Relaxed structures from a DFT study of Nb on C's site in C (Fd-3m); Nb relaxed off the site

They can include metastable forms, forms that only their symmetry keeps from distorting, and reference structures, such as a clean host or a free molecule. Many lattices were held, and may come from another functional.

A supercell with the defect (63 C and 1 Nb atoms, charge +1), relaxed in r2SCAN:
64
Lattice="0 0 7.1222 0 -7.1222 0 7.1222 0 0" pbc="T T T"
Nb 0.142 -6.373 0.141
C 2.302 -4.846 0.44
C 3.997 -3.107 0.449
C 5.737 -1.411 0.44
C 2.221 -1.33 0.439
C 4.003 -6.685 0.452
C 5.738 -4.848 0.496
C 0.453 -3.113 0.452
C 3.127 -5.78 1.341
C 1.337 -3.999 1.337
C 3.111 -2.22 1.327
C 6.671 -2.236 1.341
C 4.889 -0.447 1.337
C 4.867 -3.977 1.359
C 1.363 -0.473 1.363
C 6.513 -5.623 1.634
C 2.221 -6.671 2.22
C 3.998 -4.894 2.241
C 2.223 -3.106 2.223
C 5.784 -3.108 2.241
C 0.44 -1.33 2.22
C 3.996 -1.333 2.223
C 5.737 -6.672 2.301
C 0.44 -4.846 2.301
C 1.342 -5.78 3.126
C 3.114 -4 3.113
C 1.328 -2.22 3.11
C 4.89 -2.224 3.113
C 6.671 -0.451 3.126
C 3.111 -0.437 3.11
C 4.863 -5.794 3.156
C 6.684 -3.973 3.156
C 0.453 -6.684 4.003
C 3.997 -6.681 3.997
C 2.242 -4.894 3.997
C 5.784 -4.893 4.022
C 0.45 -3.107 3.997
C 4.006 -3.116 4.006
C 5.784 -1.352 3.997
C 2.223 -1.333 3.996
C 3.157 -5.794 4.862
C 6.69 -5.8 4.88
C 1.359 -3.977 4.867
C 4.903 -4.012 4.902
C 6.684 -2.266 4.862
C 3.114 -2.224 4.89
C 4.867 -0.469 4.867
C 1.337 -0.447 4.888
C 2.302 -6.672 5.736
C 5.738 -6.728 5.737
C 0.496 -4.848 5.737
C 0.44 -1.411 5.736
C 4.023 -4.893 5.783
C 2.242 -3.108 5.783
C 5.784 -3.133 5.783
C 3.998 -1.352 5.783
C 1.635 -5.623 6.513
C 6.513 -0.744 6.513
C 4.88 -5.8 6.69
C 3.157 -3.973 6.684
C 6.69 -3.99 6.69
C 4.863 -2.266 6.684
C 1.342 -2.236 6.67
C 3.127 -0.451 6.67

A supercell with the defect (215 C and 1 Nb atoms, charge +1), relaxed in r2SCAN:
216
Lattice="0 0 10.6834 0 -10.6834 0 10.6834 0 0" pbc="T T T"
Nb 0.146 -9.938 0.142
C 4.017 -10.236 0.443
C 5.791 -8.455 0.449
C 2.314 -8.396 0.438
C 4.037 -6.649 0.445
C 2.232 -4.892 0.446
C 5.785 -4.893 0.446
C 9.347 -4.899 0.449
C 0.444 -3.126 0.443
C 4.008 -3.117 0.443
C 7.541 -3.145 0.445
C 9.288 -1.422 0.438
C 2.225 -1.334 0.434
C 5.783 -1.34 0.446
C 7.555 -10.248 0.455
C 9.297 -8.405 0.499
C 0.456 -6.663 0.455
C 7.555 -6.663 0.454
C 3.137 -9.337 1.337
C 6.67 -9.346 1.346
C 1.341 -7.552 1.341
C 4.906 -7.558 1.34
C 3.124 -5.777 1.337
C 6.67 -5.778 1.342
C 10.238 -5.778 1.346
C 1.336 -4.005 1.336
C 4.895 -4.003 1.335
C 8.45 -4.014 1.34
C 3.118 -2.226 1.326
C 6.668 -2.232 1.337
C 10.228 -2.246 1.337
C 4.897 -0.444 1.336
C 8.444 -0.449 1.341
C 8.424 -7.532 1.367
C 1.366 -0.474 1.369
C 10.074 -9.182 1.642
C 2.226 -10.227 2.226
C 5.783 -10.238 2.231
C 4.016 -8.451 2.231
C 7.547 -8.453 2.25
C 2.232 -6.668 2.231
C 5.786 -6.67 2.232
C 9.345 -6.655 2.25
C 0.447 -4.892 2.231
C 4.006 -4.889 2.228
C 7.562 -4.894 2.232
C 2.223 -3.111 2.222
C 5.781 -3.115 2.228
C 9.343 -3.124 2.231
C 0.435 -1.334 2.226
C 4.002 -1.331 2.222
C 7.56 -1.34 2.231
C 9.288 -10.229 2.314
C 0.437 -8.396 2.314
C 1.338 -9.336 3.138
C 4.898 -9.344 3.121
C 3.12 -7.563 3.119
C 6.668 -7.56 3.129
C 1.337 -5.777 3.123
C 4.895 -5.781 3.118
C 8.452 -5.776 3.129
C 3.115 -3.999 3.114
C 6.672 -4.003 3.118
C 10.236 -4.007 3.121
C 1.327 -2.227 3.118
C 4.891 -2.223 3.114
C 8.454 -2.228 3.119
C 3.119 -0.435 3.118
C 6.668 -0.446 3.123
C 10.228 -0.446 3.138
C 8.407 -9.347 3.175
C 10.239 -7.515 3.175
C 0.444 -10.236 4.017
C 4.009 -10.235 4.008
C 7.541 -10.238 4.036
C 2.231 -8.451 4.016
C 5.784 -8.454 4.014
C 9.338 -8.446 4.037
C 4.008 -6.671 4.007
C 7.565 -6.673 4.016
C 0.446 -6.649 4.036
C 2.229 -4.889 4.005
C 5.785 -4.893 4.008
C 9.346 -4.892 4.014
C 0.444 -3.117 4.008
C 4.004 -3.112 4.003
C 7.563 -3.117 4.007
C 2.223 -1.331 4.002
C 5.781 -1.337 4.005
C 9.343 -1.34 4.016
C 3.122 -9.344 4.898
C 6.666 -9.348 4.911
C 10.237 -9.345 4.908
C 1.34 -7.558 4.905
C 4.898 -7.563 4.897
C 8.453 -7.561 4.913
C 3.119 -5.781 4.894
C 6.676 -5.784 4.9
C 10.24 -5.774 4.911
C 1.336 -4.003 4.895
C 4.895 -4.003 4.895
C 8.455 -4.006 4.897
C 3.115 -2.223 4.89
C 6.672 -2.227 4.894
C 10.236 -2.23 4.898
C 1.336 -0.445 4.897
C 4.895 -0.444 4.895
C 8.45 -0.448 4.905
C 2.232 -10.238 5.782
C 5.785 -10.238 5.784
C 9.347 -10.241 5.79
C 0.45 -8.455 5.79
C 4.015 -8.454 5.783
C 7.565 -8.457 5.795
C 2.233 -6.67 5.785
C 5.789 -6.675 5.788
C 9.348 -6.673 5.795
C 0.447 -4.893 5.784
C 4.009 -4.894 5.784
C 7.567 -4.898 5.788
C 2.229 -3.115 5.78
C 5.785 -3.117 5.784
C 9.346 -3.124 5.783
C 0.447 -1.34 5.782
C 4.006 -1.337 5.78
C 7.562 -1.342 5.785
C 8.457 -9.353 6.679
C 1.346 -9.346 6.669
C 4.911 -9.348 6.665
C 3.129 -7.56 6.667
C 6.681 -7.567 6.681
C 10.245 -7.565 6.679
C 1.342 -5.778 6.669
C 4.901 -5.784 6.675
C 8.459 -5.79 6.681
C 3.119 -4.003 6.672
C 6.676 -4.009 6.675
C 10.24 -4.02 6.665
C 1.338 -2.232 6.668
C 4.895 -2.227 6.672
C 8.452 -2.238 6.667
C 6.669 -0.45 6.669
C 10.238 -0.455 6.669
C 3.124 -0.446 6.668
C 4.037 -10.238 7.539
C 2.25 -8.453 7.545
C 0.446 -3.145 7.539
C 9.345 -1.359 7.545
C 0.456 -10.248 7.553
C 7.555 -10.247 7.554
C 5.796 -8.457 7.564
C 9.35 -8.459 7.567
C 0.456 -6.663 7.554
C 4.017 -6.673 7.564
C 7.571 -6.679 7.57
C 2.233 -4.894 7.561
C 5.789 -4.898 7.566
C 9.348 -4.904 7.564
C 4.008 -3.117 7.562
C 7.565 -3.125 7.564
C 2.232 -1.341 7.559
C 5.786 -1.342 7.561
C 10.254 -9.362 8.433
C 3.176 -9.348 8.406
C 1.367 -7.532 8.423
C 1.34 -4.014 8.449
C 10.239 -2.285 8.406
C 8.423 -0.475 8.423
C 1.341 -0.45 8.443
C 4.906 -0.448 8.449
C 6.679 -9.353 8.456
C 4.914 -7.561 8.453
C 8.464 -7.572 8.463
C 3.129 -5.776 8.451
C 6.681 -5.79 8.458
C 10.244 -5.788 8.456
C 4.898 -4.006 8.454
C 8.453 -4.022 8.453
C 3.12 -2.228 8.454
C 6.668 -2.237 8.451
C 9.297 -10.291 9.296
C 2.315 -10.229 9.286
C 5.791 -10.241 9.346
C 7.568 -8.459 9.349
C 0.499 -8.405 9.296
C 4.038 -8.446 9.336
C 2.25 -6.655 9.343
C 5.796 -6.673 9.347
C 9.35 -6.676 9.349
C 0.45 -4.899 9.346
C 4.015 -4.892 9.345
C 7.565 -4.904 9.347
C 2.231 -3.124 9.342
C 5.784 -3.123 9.345
C 9.338 -3.146 9.336
C 0.438 -1.423 9.286
C 7.546 -1.359 9.343
C 4.016 -1.34 9.342
C 1.643 -9.179 10.07
C 10.071 -0.752 10.07
C 4.908 -9.345 10.236
C 6.679 -7.565 10.244
C 3.176 -7.515 10.238
C 1.346 -5.778 10.237
C 4.911 -5.774 10.239
C 8.457 -5.788 10.244
C 3.122 -4.007 10.235
C 6.666 -4.019 10.239
C 10.236 -4.016 10.236
C 8.407 -2.284 10.238
C 1.337 -2.246 10.228
C 4.898 -2.23 10.235
C 6.67 -0.454 10.237
C 3.138 -0.446 10.228
C 8.434 -9.362 10.253
C 10.254 -7.542 10.253

A supercell with the defect (63 C and 1 Nb atoms, charge +1), relaxed in HSE06 with r2SCAN's correction to the forces for the k-mesh:
64
Lattice="0 0 7.0868 0 -7.0868 0 7.0868 0 0" pbc="T T T"
Nb 0.142 -6.338 0.137
C 2.294 -4.82 0.44
C 3.981 -3.09 0.448
C 5.711 -1.403 0.44
C 2.214 -1.323 0.436
C 3.987 -6.65 0.45
C 5.714 -4.823 0.493
C 0.454 -3.096 0.45
C 3.113 -5.749 1.337
C 1.333 -3.976 1.332
C 3.097 -2.206 1.322
C 6.639 -2.223 1.337
C 4.867 -0.443 1.332
C 4.845 -3.954 1.354
C 1.358 -0.467 1.356
C 6.481 -5.59 1.627
C 2.214 -6.636 2.209
C 3.983 -4.868 2.23
C 2.216 -3.089 2.212
C 5.759 -3.092 2.23
C 0.44 -1.323 2.209
C 3.98 -1.326 2.212
C 5.711 -6.64 2.289
C 0.444 -4.82 2.29
C 4.841 -5.762 3.142
C 1.337 -5.749 3.112
C 3.101 -3.977 3.1
C 6.653 -3.951 3.142
C 1.323 -2.206 3.096
C 4.868 -2.21 3.1
C 3.097 -0.433 3.096
C 6.639 -0.447 3.112
C 0.454 -6.65 3.982
C 3.981 -6.648 3.977
C 2.235 -4.868 3.978
C 5.759 -4.869 4.002
C 0.452 -3.09 3.977
C 3.99 -3.1 3.986
C 2.216 -1.326 3.976
C 5.759 -1.344 3.978
C 3.143 -5.762 4.84
C 1.355 -3.954 4.844
C 6.653 -2.252 4.84
C 4.845 -0.464 4.844
C 6.659 -5.768 4.859
C 4.88 -3.989 4.879
C 3.101 -2.21 4.867
C 1.333 -0.442 4.866
C 5.713 -6.693 5.709
C 2.294 -6.64 5.707
C 0.497 -4.822 5.709
C 0.444 -1.403 5.707
C 4.006 -4.869 5.755
C 2.235 -3.092 5.755
C 5.759 -3.116 5.755
C 3.983 -1.344 5.755
C 1.628 -5.59 6.48
C 6.481 -0.737 6.48
C 1.337 -2.222 6.639
C 3.113 -0.447 6.639
C 4.859 -5.769 6.658
C 3.143 -3.951 6.651
C 6.659 -3.969 6.658
C 4.841 -2.252 6.651

A supercell with the defect (63 C and 1 Nb atoms, charge +1), relaxed in PBEsol with r2SCAN's correction to the forces for the k-mesh:
64
Lattice="0 0 7.1099 0 -7.1099 0 7.1099 0 0" pbc="T T T"
Nb 0.139 -6.355 0.135
C 2.301 -4.836 0.443
C 3.994 -3.1 0.45
C 5.729 -1.407 0.443
C 2.22 -1.326 0.437
C 4 -6.672 0.452
C 5.733 -4.839 0.493
C 0.456 -3.106 0.452
C 3.123 -5.767 1.341
C 1.338 -3.989 1.337
C 3.107 -2.213 1.327
C 6.661 -2.23 1.341
C 4.883 -0.444 1.337
C 4.861 -3.967 1.36
C 1.36 -0.467 1.359
C 6.5 -5.606 1.636
C 2.22 -6.657 2.215
C 3.996 -4.885 2.238
C 2.224 -3.099 2.219
C 5.778 -3.102 2.238
C 0.441 -1.326 2.215
C 3.993 -1.33 2.219
C 5.73 -6.663 2.297
C 0.447 -4.836 2.297
C 1.342 -5.768 3.122
C 3.111 -3.99 3.11
C 1.328 -2.213 3.106
C 4.883 -2.217 3.11
C 3.106 -0.434 3.106
C 6.661 -0.448 3.122
C 4.857 -5.781 3.153
C 6.674 -3.963 3.153
C 0.456 -6.672 3.996
C 3.994 -6.67 3.99
C 2.243 -4.884 3.991
C 5.778 -4.885 4.016
C 0.454 -3.1 3.99
C 4.003 -3.11 3.999
C 2.224 -1.33 3.989
C 5.778 -1.349 3.991
C 3.154 -5.781 4.856
C 6.681 -5.788 4.875
C 1.36 -3.967 4.86
C 4.896 -4.002 4.895
C 6.674 -2.26 4.856
C 3.111 -2.217 4.882
C 4.861 -0.467 4.86
C 1.338 -0.444 4.882
C 2.301 -6.663 5.726
C 5.732 -6.714 5.728
C 0.498 -4.839 5.728
C 0.447 -1.408 5.726
C 4.02 -4.885 5.774
C 2.243 -3.102 5.774
C 5.778 -3.126 5.774
C 3.996 -1.349 5.774
C 1.637 -5.606 6.5
C 6.5 -0.744 6.5
C 4.875 -5.788 6.68
C 3.154 -3.963 6.673
C 6.681 -3.982 6.68
C 4.857 -2.26 6.673
C 1.342 -2.23 6.66
C 3.124 -0.449 6.66
